Relaxed structures: Sc6In2GaN9

One point defect at a time was put into Sc6In2GaN9: N vacancy (site 1 of 3); N vacancy (site 2 of 3); N vacancy (site 3 of 3). The perfect cell has 36 atoms. Its lattice was held, and the atoms relaxed.

A neutral N vacancy (site 1 of 3) in Sc6In2GaN9 (P-31m), 36-atom cell, spin-polarized, relaxed in PBE (VASP):
35
Lattice="4.8409 2.7949 0 0 -5.5898 0 0 0 -15.5503" pbc="T T T"
Ga 3.099 0.074 -15.386
N 3.173 -1.763 -14.263
N 4.727 0.929 -14.263
N 1.636 0.919 -14.209
Sc 3.195 -3.697 -12.95
Sc 1.572 -0.918 -12.95
Sc 4.801 -0.908 -12.934
N 1.583 -2.779 -11.666
N 4.812 -2.776 -11.666
N 3.201 0.015 -11.662
Sc 1.605 -4.653 -10.363
Sc 3.206 -1.842 -10.361
Sc 4.812 0.939 -10.361
N 1.666 -0.889 -9.087
N 4.762 -0.886 -9.078
N 3.217 1.797 -9.087
In 1.62 -2.803 -7.779
In 0.01 -0.002 -7.779
Ga 3.238 -0.006 -7.802
N 3.263 -1.824 -6.441
N 1.709 0.877 -6.448
N 4.825 0.881 -6.441
Sc 0.035 -3.747 -5.163
Sc 1.666 -0.954 -5.228
Sc 3.273 1.829 -5.228
N 1.665 -2.823 -3.855
N 0.05 -0.03 -3.855
N 3.298 -0.041 -3.86
Sc 3.189 -1.936 -2.638
Sc 0.044 -1.794 -2.638
Sc 1.755 0.85 -2.628
N 1.758 -0.909 -1.318
N 3.28 1.727 -1.318
In 1.5 -2.806 -0.052
In 4.793 -2.691 -0.052

A neutral N vacancy (site 2 of 3) in Sc6In2GaN9 (P-31m), 36-atom cell, relaxed in PBE (VASP):
{"group": "P312", "cell": {"a": 5.59, "c": 15.55}, "sites": [["Ga", "2g", 0, 0, 0.2571], ["In", "2h", "1/3", "2/3", 0.2497], ["In", "2i", "2/3", "1/3", 0.2517], ["N", "1a", 0, 0, 0], ["N", "1b", 0, 0, 0.5], ["N", "1d", "1/3", "2/3", 0.5], ["N", "1e", "2/3", "1/3", 0], ["N", "1f", "2/3", "1/3", 0.5], ["N", "6l", 0.0024, 0.3275, 0.1629], ["N", "6l", 0.3184, 0.0002, 0.667], ["Sc", "6l", 0.0008, 0.3329, 0.4177], ["Sc", "6l", 0.3316, 0.0161, 0.9128]]}

A neutral N vacancy (site 3 of 3) in Sc6In2GaN9 (P-31m), 36-atom cell, relaxed in PBE (VASP):
{"group": "P-31m", "cell": {"a": 5.59, "c": 15.55}, "sites": [["Ga", "2e", 0, 0, 0.2513], ["In", "4h", "1/3", "2/3", 0.2519], ["N", "1b", 0, 0, 0.5], ["N", "2c", "1/3", "2/3", 0], ["N", "2d", "1/3", "2/3", 0.5], ["N", "6k", 0, 0.3193, 0.6665], ["N", "6k", 0, 0.3208, 0.1632], ["Sc", "6k", 0, 0.3314, 0.4172], ["Sc", "6k", 0, 0.3498, 0.9131]]}
